Computed properties of K2Ca2I5Br (Amm2)

K2Ca2I5Br was built from KCaBr3 (Cmcm) by replacing 83.3% of the Br by I in an ordered pattern.

How was it computed?
Our DFT code relaxed the cell in HSE06, with our DFT code's soft PAW datasets, plane waves to 420 eV, Gaussian smearing of 0.02 eV. A copy was also relaxed with r2SCAN (our DFT code) and the machine-learned potential PET-OMat-S+D3(BJ).

Computing times, on virtual CPUs of a shared AMD EPYC server
Method | k-points | One run
HSE06 (our DFT code) | 6×6×3 | 64 s on 8 CPUs
r2SCAN (our DFT code) | 6×6×3 | 2.1 min on 1 CPU
mBEEF (VASP) | 6×6×3 | not given
SCAN (VASP) | 6×6×3 | not given
DSH (our DFT code) | 4×4×2 | 2.4 min on 2 CPUs
PET-OMat-S+D3(BJ) | n/a | under 1 s on 1 CPU
One run is the wall time to compute the 10-atom cell from scratch, at fixed geometry with those k-points, plus any analysis of its bands, orbitals and charges, which differs between methods. One run of DSH (our DFT code) leaves out the run for its permittivity.

Spin-orbit coupling is left out of the properties listed below, though the crystal holds I. The formation energy's elemental references include the Br2 molecule and the I2 molecule.

Where are the atoms?
The crystal is orthorhombic, Amm2 (No. 38), with a = 11.324 Å, b = 4.596 Å, c = 15.348 Å. Its sites are K 2b (1/2, 0, 0.2587), 2a (0, 0, 0.7314); Ca 4c (0.2387, 0, 0.0014); I 2b (1/2, 0, 0.9324), 4c (0.1883, 0, 0.3657), 4c (0.3006, 0, 0.6358); Br 2a (0, 0, 0.0716).

What does the calculation predict?
Property | Method and value
Band gap (eV) | HSE06 gives 4.73, r2SCAN gives 4.07
Formation energy (eV/atom) | HSE06 gives −1.868, r2SCAN gives −2.012, PET-OMat-S+D3(BJ) gives −1.942
Volume per atom (Å³) | HSE06 gives 39.94, r2SCAN gives 39.24, PET-OMat-S+D3(BJ) gives 37.74
Bulk modulus (GPa) | PET-OMat-S+D3(BJ) gives 18

In HSE06 the gap is indirect. The hybrid DSH in our DFT code disagrees on the band gap, giving 6.16 eV.

What is known of its stability?
At 0 K, HSE06 finds no imaginary vibration at the zone centre.